CaMgAsI (R-3m)

This crystal was modelled from CaMgSbI (R-3m) by replacing Sb by As.

Structure relaxed by HSE06+D3 in the program VASP. Also run on that structure: r2SCAN+rVV10 (VASP). Relaxed separately: r2SCAN+D3(BJ) (our DFT code) and the machine-learned potential PET-OMat-S+D3(BJ).

Computing times, on virtual CPUs of a shared AMD EPYC server
Method | k-points | One run
HSE06+D3 (VASP) | 3×3×3 | not given
r2SCAN+D3(BJ) (our DFT code) | 6×6×6 | 54 s on 1 CPU
r2SCAN+rVV10 (VASP) | 6×6×6 | not given
mBEEF (VASP) | 6×6×6 | not given
DD-RSH-CAM (VASP) | 3×3×3 | not given
PET-OMat-S+D3(BJ) | n/a | under 1 s on 1 CPU
One run is the wall time to compute the 8-atom cell from scratch, at fixed geometry with those k-points, plus any analysis of its bands, orbitals and charges, which differs between methods. One run of DD-RSH-CAM (VASP) leaves out the run for its permittivity. Semilocal runs correct the energies, forces and stresses of HSE06+D3 (VASP) for a coarse k-mesh, and a single run's time leaves them out.

Spin-orbit coupling is left out of the properties listed below, though the crystal holds I. The formation energy's elemental references include the I2 molecule. HSE06+D3 (VASP): In tests on layered crystals, this functional mostly had a layer's own lattice within 1%, but put the layers 2 to 3% too far apart. The HSE06+D3 k-mesh is coarse, which can put its gap about 0.1 eV off.

The crystal is trigonal (R-3m). Its primitive cell in POSCAR format:
CaMgAsI
1.0
4.3603 0 0
-2.1801 -3.7761 0
0 2.5174 -14.4023
Mg Ca As I
2 2 2 2
Direct
0.6884 0.3768 0.0653
0.3116 0.6232 0.9347
0.9182 0.8364 0.7546
0.0818 0.1636 0.2454
0.626 0.252 0.878
0.374 0.748 0.122
0.7905 0.5811 0.3716
0.2095 0.4189 0.6284

Property | Method and value
Band gap (eV) | HSE06+D3 gives 2.55, r2SCAN+D3(BJ) gives 2.24, r2SCAN+rVV10 gives 2.20
Formation energy (eV/atom) | r2SCAN+D3(BJ) gives −1.507, PET-OMat-S+D3(BJ) gives −1.321
Volume per atom (Å³) | HSE06+D3 gives 29.64, r2SCAN+D3(BJ) gives 29.12, PET-OMat-S+D3(BJ) gives 28.66
Bulk modulus (GPa) | PET-OMat-S+D3(BJ) gives 28
Harmonic-mean electron mass (m_e) | r2SCAN+D3(BJ) gives 0.439
Harmonic-mean hole mass (m_e) | r2SCAN+D3(BJ) gives 0.58

In HSE06+D3 the gap is indirect; the valence edge is mainly As p. The hybrid DD-RSH-CAM in the program VASP disagrees on the band gap, giving 3.36 eV.

At 0 K, HSE06+D3 finds no imaginary vibration at the zone centre.